Pb7ZnTe8 (Pmmm)

Pb7ZnTe8 was modelled from Pb7HgTe8 (Pmmm; itself made from PbTe by substitution) by replacing Hg by Zn.

We optimised the atoms and lattice with plane-wave HSE06 in our DFT code, keeping the symmetry. For comparison we relaxed it with r2SCAN (our DFT code) and the machine-learned potential PET-OMAD-S.

Computing times, on virtual CPUs of a shared AMD EPYC server
Method | k-points | One run
HSE06 (our DFT code) | 6×4×2 | 1.7 min on 8 CPUs
HSE06 (VASP) | 4×3×1 | not given
r2SCAN (our DFT code) | 6×4×2 | 97 s on 2 CPUs
r2SCAN+rVV10 (our DFT code) | 6×4×2 | 97 s on 2 CPUs
PET-OMAD-S | n/a | under 1 s on 1 CPU
One run is the wall time to compute the 16-atom cell from scratch, at fixed geometry with those k-points, plus any analysis of its bands, orbitals and charges, which differs between methods. Semilocal runs correct the energies, forces and stresses of HSE06 (VASP) for a coarse k-mesh, and a single run's time leaves them out.

A machine-learned potential finds that this structure, once disturbed, distorts and gains at least 18 meV per atom. Spin-orbit coupling is left out of the properties listed below, though the crystal holds Pb and Te.

Method | Band gap (eV) | Formation energy (eV/atom) | Volume per atom (Å³) | Harmonic-mean electron mass (m_e)
HSE06 | 0.64 | −0.418 | 33.28 | n/a
r2SCAN | 0.46 | −0.445 | 33.51 | 0.203
PET-OMAD-S | n/a | −0.325 | 32.11 | n/a

In HSE06 the gap is indirect; the conduction edge is mainly Pb p and Zn s. PBEsol in our DFT code disagrees on the band gap, giving 0.17 eV. The tight-binding model GFN1-xTB disagrees on the volume per atom, giving 29.59 Å³.

At 0 K, PBEsol in our DFT code finds it unstable against strain.

The crystal is orthorhombic (Pmmm). Its primitive cell in extended XYZ format, in Å:
16
Lattice="4.5045 0 0 0 6.4871 0 0 0 18.2199" pbc="T T T"
Te 0 0 0
Te 2.252 3.244 2.374
Te 0 0 4.587
Te 2.252 3.244 7.194
Te 0 0 9.11
Te 2.252 3.244 11.026
Te 0 0 13.633
Te 2.252 3.244 15.846
Zn 0 3.244 9.11
Pb 0 3.244 0
Pb 2.252 0 2.318
Pb 0 3.244 4.705
Pb 2.252 0 6.919
Pb 2.252 0 11.301
Pb 0 3.244 13.515
Pb 2.252 0 15.902